Relaxed structures: FeB

The outermost plane of B on both faces of a (001) film of FeB was replaced by Al, P or Ga. The film has 10 atoms in its cell. They relaxed, at the in-plane lattice that an earlier step gave it.

A (001) film of FeB, about 7 Å thick, spin-polarized, relaxed in PBE (VASP):
10
Lattice="2.8921 0 0 -1.4461 3.763 0 0 0 18.8933" pbc="T T F"
B 0 3.224 6.543
Fe 0 1.083 6.6
B 1.446 0.544 7.952
Fe 1.446 2.683 7.98
Fe 0 1.057 9.447
B 0 3.246 9.447
B 1.446 0.544 10.941
Fe 1.446 2.683 10.913
Fe 0 1.083 12.293
B 0 3.224 12.351

A (001) film of FeB, about 7 Å thick, with Al for the outermost B, spin-polarized, relaxed in PBE (VASP):
10
Lattice="2.8921 0 0 -1.4461 3.763 0 0 0 18.8081" pbc="T T F"
Al 0 3.246 5.713
Fe 0 1.121 6.696
B 1.446 0.487 7.909
Fe 1.446 2.673 7.988
Fe 0 1.077 9.404
B 0 3.24 9.404
Fe 1.446 2.673 10.82
B 1.446 0.487 10.899
Fe 0 1.121 12.112
Al 0 3.246 13.095

A (001) film of FeB, about 7 Å thick, with P for the outermost B, spin-polarized, relaxed in PBE (VASP):
10
Lattice="2.8921 0 0 -1.4461 3.763 0 0 0 18.8081" pbc="T T F"
P 0 3.202 6.01
Fe 0 1.047 6.566
B 1.446 0.547 7.913
Fe 1.446 2.715 8.005
Fe 0 1.09 9.404
B 0 3.257 9.404
Fe 1.446 2.715 10.803
B 1.446 0.547 10.895
Fe 0 1.047 12.242
P 0 3.202 12.798

A (001) film of FeB, about 7 Å thick, with Ga for the outermost B, spin-polarized, relaxed in PBE (VASP):
10
Lattice="2.8921 0 0 -1.4461 3.763 0 0 0 18.8081" pbc="T T F"
Ga 0 3.215 5.605
Fe 0 1.113 6.657
B 1.446 0.506 7.909
Fe 1.446 2.682 7.988
Fe 0 1.09 9.404
B 0 3.25 9.404
Fe 1.446 2.682 10.82
B 1.446 0.506 10.899
Fe 0 1.113 12.151
Ga 0 3.215 13.203
